Relaxed structures: RuRh3Al4

In RuRh3Al4, every Ru atom was replaced by Cu or W. Each began in the structure of RuRh3Al4, and the atoms and the lattice relaxed within its symmetry.

RuRh3Al4 (Pmmm), relaxed in WC (GPAW):
{"group": "Pmmm", "cell": {"a": 2.993, "b": 4.209, "c": 8.424}, "sites": [["Al", "1f", 0.5, 0.5, 0], ["Al", "1h", 0.5, 0.5, 0.5], ["Al", "2s", 0.5, 0, 0.2453], ["Rh", "1c", 0, 0, 0.5], ["Rh", "2r", 0, 0.5, 0.2537], ["Ru", "1a", 0, 0, 0]]}

RuRh3Al4 (Pmmm), relaxed in TPSS (VASP):
{"group": "Pmmm", "cell": {"a": 2.997, "b": 4.214, "c": 8.433}, "sites": [["Al", "1f", 0.5, 0.5, 0], ["Al", "1h", 0.5, 0.5, 0.5], ["Al", "2s", 0.5, 0, 0.2455], ["Rh", "1c", 0, 0, 0.5], ["Rh", "2r", 0, 0.5, 0.2538], ["Ru", "1a", 0, 0, 0]]}

RuRh3Al4 (Pmmm), relaxed in OFR2 (VASP):
{"group": "Pmmm", "cell": {"a": 2.981, "b": 4.192, "c": 8.389}, "sites": [["Al", "1f", 0.5, 0.5, 0], ["Al", "1h", 0.5, 0.5, 0.5], ["Al", "2s", 0.5, 0, 0.2455], ["Rh", "1c", 0, 0, 0.5], ["Rh", "2r", 0, 0.5, 0.2539], ["Ru", "1a", 0, 0, 0]]}

RuRh3Al4 (Pmmm), relaxed in HSE06 (our DFT code):
{"group": "Pmmm", "cell": {"a": 2.973, "b": 4.187, "c": 8.383}, "sites": [["Al", "1f", 0.5, 0.5, 0], ["Al", "1h", 0.5, 0.5, 0.5], ["Al", "2s", 0.5, 0, 0.2449], ["Rh", "1c", 0, 0, 0.5], ["Rh", "2r", 0, 0.5, 0.2539], ["Ru", "1a", 0, 0, 0]]}

RuRh3Al4 (Pmmm), relaxed in optB88-vdW (SIESTA):
{"group": "Pmmm", "cell": {"a": 3.026, "b": 4.253, "c": 8.513}, "sites": [["Al", "1f", 0.5, 0.5, 0], ["Al", "1h", 0.5, 0.5, 0.5], ["Al", "2s", 0.5, 0, 0.2456], ["Rh", "1c", 0, 0, 0.5], ["Rh", "2r", 0, 0.5, 0.254], ["Ru", "1a", 0, 0, 0]]}

CuRh3Al4 (Pmmm), relaxed in WC (GPAW):
{"group": "Pmmm", "cell": {"a": 2.956, "b": 4.232, "c": 8.501}, "sites": [["Al", "1f", 0.5, 0.5, 0], ["Al", "1h", 0.5, 0.5, 0.5], ["Al", "2s", 0.5, 0, 0.2495], ["Cu", "1a", 0, 0, 0], ["Rh", "1c", 0, 0, 0.5], ["Rh", "2r", 0, 0.5, 0.2492]]}

CuRh3Al4 (Pmmm), relaxed in TPSS (VASP):
{"group": "Pmmm", "cell": {"a": 2.958, "b": 4.234, "c": 8.507}, "sites": [["Al", "1f", 0.5, 0.5, 0], ["Al", "1h", 0.5, 0.5, 0.5], ["Al", "2s", 0.5, 0, 0.249], ["Cu", "1a", 0, 0, 0], ["Rh", "1c", 0, 0, 0.5], ["Rh", "2r", 0, 0.5, 0.2502]]}

CuRh3Al4 (Pmmm), relaxed in TM (VASP):
{"group": "Pmmm", "cell": {"a": 2.947, "b": 4.209, "c": 8.457}, "sites": [["Al", "1f", 0.5, 0.5, 0], ["Al", "1h", 0.5, 0.5, 0.5], ["Al", "2s", 0.5, 0, 0.2483], ["Cu", "1a", 0, 0, 0], ["Rh", "1c", 0, 0, 0.5], ["Rh", "2r", 0, 0.5, 0.2501]]}

CuRh3Al4 (Pmmm), relaxed in OFR2 (VASP):
{"group": "Pmmm", "cell": {"a": 2.942, "b": 4.21, "c": 8.458}, "sites": [["Al", "1f", 0.5, 0.5, 0], ["Al", "1h", 0.5, 0.5, 0.5], ["Al", "2s", 0.5, 0, 0.2486], ["Cu", "1a", 0, 0, 0], ["Rh", "1c", 0, 0, 0.5], ["Rh", "2r", 0, 0.5, 0.2501]]}

CuRh3Al4 (Pmmm), relaxed in optB88-vdW (SIESTA):
{"group": "Pmmm", "cell": {"a": 2.985, "b": 4.273, "c": 8.585}, "sites": [["Al", "1f", 0.5, 0.5, 0], ["Al", "1h", 0.5, 0.5, 0.5], ["Al", "2s", 0.5, 0, 0.2495], ["Cu", "1a", 0, 0, 0], ["Rh", "1c", 0, 0, 0.5], ["Rh", "2r", 0, 0.5, 0.2484]]}

WRh3Al4 (Pmmm), unstable to distortion according to a learned potential, relaxed in PBEsol (our DFT code):
{"group": "Pmmm", "cell": {"a": 2.923, "b": 4.326, "c": 8.611}, "sites": [["Al", "1f", 0.5, 0.5, 0], ["Al", "1h", 0.5, 0.5, 0.5], ["Al", "2s", 0.5, 0, 0.2587], ["Rh", "1c", 0, 0, 0.5], ["Rh", "2r", 0, 0.5, 0.2562], ["W", "1a", 0, 0, 0]]}

WRh3Al4 (Pmmm), unstable to distortion according to a learned potential, relaxed in HSE06 (our DFT code):
{"group": "Pmmm", "cell": {"a": 2.918, "b": 4.33, "c": 8.612}, "sites": [["Al", "1f", 0.5, 0.5, 0], ["Al", "1h", 0.5, 0.5, 0.5], ["Al", "2s", 0.5, 0, 0.2584], ["Rh", "1c", 0, 0, 0.5], ["Rh", "2r", 0, 0.5, 0.2585], ["W", "1a", 0, 0, 0]]}

WRh3Al4 (Pmmm), unstable to distortion according to a learned potential, relaxed in optB88-vdW (SIESTA):
{"group": "Pmmm", "cell": {"a": 2.966, "b": 4.389, "c": 8.741}, "sites": [["Al", "1f", 0.5, 0.5, 0], ["Al", "1h", 0.5, 0.5, 0.5], ["Al", "2s", 0.5, 0, 0.2582], ["Rh", "1c", 0, 0, 0.5], ["Rh", "2r", 0, 0.5, 0.257], ["W", "1a", 0, 0, 0]]}
